Relaxed structures: Ge

Shear strain was applied to pure Ge between [0001] and [11-20]. The strain is the decrease of the right angle between them, in hundredths of a radian. Only the atoms relaxed in the strained cells.

Ge (P63/mmc), relaxed in BLYP (VASP):
{"group": "P6_3/mmc", "cell": {"a": 4.171, "c": 13.657}, "sites": [["Ge", "4e", 0, 0, 0.0933], ["Ge", "4f", "1/3", "2/3", 0.1556]]}

Ge (P63/mmc), +1.5% shear strain between [0001] and [11-20], relaxed in r2SCAN (VASP):
{"group": "C2/c", "cell": {"a": 4.004, "b": 6.934, "c": 13.14, "beta": 90.86}, "sites": [["Ge", "8f", 0.0005, 0.0001, 0.4068], ["Ge", "8f", 0.0011, 0.3332, 0.6559]]}

Ge (P63/mmc), +1.5% shear strain between [0001] and [11-20], relaxed in PBEsol (GPAW):
{"group": "C2/c", "cell": {"a": 4.016, "b": 6.955, "c": 13.167, "beta": 90.86}, "sites": [["Ge", "8f", 0.0007, 0.0001, 0.4068], ["Ge", "8f", 0.0013, 0.3333, 0.6559]]}

Ge (P63/mmc), +1.5% shear strain between [0001] and [11-20], relaxed in optB88-vdW (CP2K):
{"group": "C2/c", "cell": {"a": 4.085, "b": 7.075, "c": 13.408, "beta": 90.86}, "sites": [["Ge", "8f", 0.0005, 0.0001, 0.4069], ["Ge", "8f", 0.0012, 0.3333, 0.6558]]}

Ge (P63/mmc), +3% shear strain between [0001] and [11-20], relaxed in PBEsol (GPAW):
{"group": "C2/c", "cell": {"a": 4.016, "b": 6.955, "c": 13.169, "beta": 91.72}, "sites": [["Ge", "8f", 0.001, 0.0003, 0.4068], ["Ge", "8f", 0.0027, 0.3331, 0.6559]]}

Ge (P63/mmc), +3% shear strain between [0001] and [11-20], relaxed in optB88-vdW (CP2K):
{"group": "C2/c", "cell": {"a": 4.085, "b": 7.075, "c": 13.41, "beta": 91.72}, "sites": [["Ge", "8f", 0.0009, 0.0003, 0.4069], ["Ge", "8f", 0.0023, 0.333, 0.6559]]}

Ge (P63/mmc), +4.5% shear strain between [0001] and [11-20], relaxed in PBEsol (GPAW):
{"group": "C2/c", "cell": {"a": 4.016, "b": 6.955, "c": 13.17, "beta": 92.58}, "sites": [["Ge", "8f", 0.0014, 0.0006, 0.4068], ["Ge", "8f", 0.0041, 0.3327, 0.6559]]}

Ge (P63/mmc), +4.5% shear strain between [0001] and [11-20], relaxed in BLYP (VASP):
{"group": "C2/c", "cell": {"a": 4.172, "b": 7.224, "c": 13.658, "beta": 92.58}, "sites": [["Ge", "8f", 0.0018, 0.0003, 0.4067], ["Ge", "8f", 0.0029, 0.3327, 0.6556]]}

Ge (P63/mmc), +4.5% shear strain between [0001] and [11-20], relaxed in optB88-vdW (CP2K):
{"group": "C2/c", "cell": {"a": 4.086, "b": 7.075, "c": 13.411, "beta": 92.58}, "sites": [["Ge", "8f", 0.0013, 0.0006, 0.4069], ["Ge", "8f", 0.0035, 0.3326, 0.6559]]}
